Relaxed structures: La4Ag3Cu

In La4Ag3Cu, one Ag atom in 12 (8-fold site) was replaced by Zn or Cd. All runs used one cell of 32 atoms, in which the atoms and the lattice relaxed.

Zn substituting for Ag (8-fold site) in La4Ag3Cu (P4/mmm), 1 in 12, relaxed in r2SCAN:
{"group": "I4/mmm", "cell": {"a": 7.545, "c": 30.124}, "sites": [["Ag", "2a", 0, 0, 0], ["Ag", "4c", 0, 0.5, 0], ["Ag", "4e", 0, 0, 0.1273], ["Ag", "4e", 0, 0, 0.3728], ["Ag", "8g", 0, 0.5, 0.1276], ["Cu", "4d", 0, 0.5, 0.25], ["Cu", "4e", 0, 0, 0.2498], ["La", "16m", 0.2483, 0.2483, 0.4366], ["La", "16m", 0.2499, 0.2499, 0.1929], ["Zn", "2b", 0, 0, 0.5]]}

Zn substituting for Ag (8-fold site) in La4Ag3Cu (P4/mmm), 1 in 12, relaxed in PBEsol:
{"group": "I4/mmm", "cell": {"a": 7.424, "c": 29.54}, "sites": [["Ag", "2a", 0, 0, 0], ["Ag", "4c", 0, 0.5, 0], ["Ag", "4e", 0, 0, 0.1279], ["Ag", "4e", 0, 0, 0.3723], ["Ag", "8g", 0, 0.5, 0.1282], ["Cu", "4d", 0, 0.5, 0.25], ["Cu", "4e", 0, 0, 0.2498], ["La", "16m", 0.2484, 0.2484, 0.4365], ["La", "16m", 0.25, 0.25, 0.3064], ["Zn", "2b", 0, 0, 0.5]]}

Cd substituting for Ag (8-fold site) in La4Ag3Cu (P4/mmm), 1 in 12, relaxed in r2SCAN:
{"group": "I4/mmm", "cell": {"a": 7.555, "c": 30.242}, "sites": [["Ag", "2a", 0, 0, 0], ["Ag", "4c", 0, 0.5, 0], ["Ag", "4e", 0, 0, 0.1326], ["Ag", "4e", 0, 0, 0.3763], ["Ag", "8g", 0, 0.5, 0.1283], ["Cd", "2b", 0, 0, 0.5], ["Cu", "4d", 0, 0.5, 0.25], ["Cu", "4e", 0, 0, 0.2446], ["La", "16m", 0.2451, 0.2451, 0.0648], ["La", "16m", 0.2456, 0.2456, 0.3067]]}

Cd substituting for Ag (8-fold site) in La4Ag3Cu (P4/mmm), 1 in 12, relaxed in PBEsol:
{"group": "I4/mmm", "cell": {"a": 7.422, "c": 29.69}, "sites": [["Ag", "2a", 0, 0, 0], ["Ag", "4c", 0, 0.5, 0], ["Ag", "4e", 0, 0, 0.1363], ["Ag", "4e", 0, 0, 0.378], ["Ag", "8g", 0, 0.5, 0.1291], ["Cd", "2b", 0, 0, 0.5], ["Cu", "4d", 0, 0.5, 0.25], ["Cu", "4e", 0, 0, 0.2402], ["La", "16m", 0.2407, 0.2407, 0.306], ["La", "16m", 0.2426, 0.2426, 0.0653]]}
